Relaxed structures: In2Ga3Al3N8

In In2Ga3Al3N8, every Ga atom was replaced by B, Sc, As or Y. Each began in the structure of In2Ga3Al3N8, and the atoms and the lattice relaxed within its symmetry.

In2Sc3Al3N8 (Pm), held on the lattice of In2Ga3Al3N8, relaxed in PBE (VASP):
{"group": "Pm", "cell": {"a": 5.658, "b": 3.266, "c": 10.693, "beta": 90.04}, "sites": [["Al", "1a", 0.6633, 0, 0.2615], ["Al", "1a", 0.672, 0, 0.736], ["Al", "1b", 0.501, 0.5, 0.4994], ["In", "1a", 0.9845, 0, 0.0069], ["In", "1b", 0.5059, 0.5, 0.0022], ["N", "1a", 0.6364, 0, 0.4369], ["N", "1a", 0.6595, 0, 0.9112], ["N", "1a", 0.979, 0, 0.2103], ["N", "1a", 0.989, 0, 0.6882], ["N", "1b", 0.1631, 0.5, 0.9348], ["N", "1b", 0.1828, 0.5, 0.4506], ["N", "1b", 0.5267, 0.5, 0.2028], ["N", "1b", 0.5301, 0.5, 0.6762], ["Sc", "1a", 0.988, 0, 0.4983], ["Sc", "1b", 0.1745, 0.5, 0.2588], ["Sc", "1b", 0.1775, 0.5, 0.7423]]}
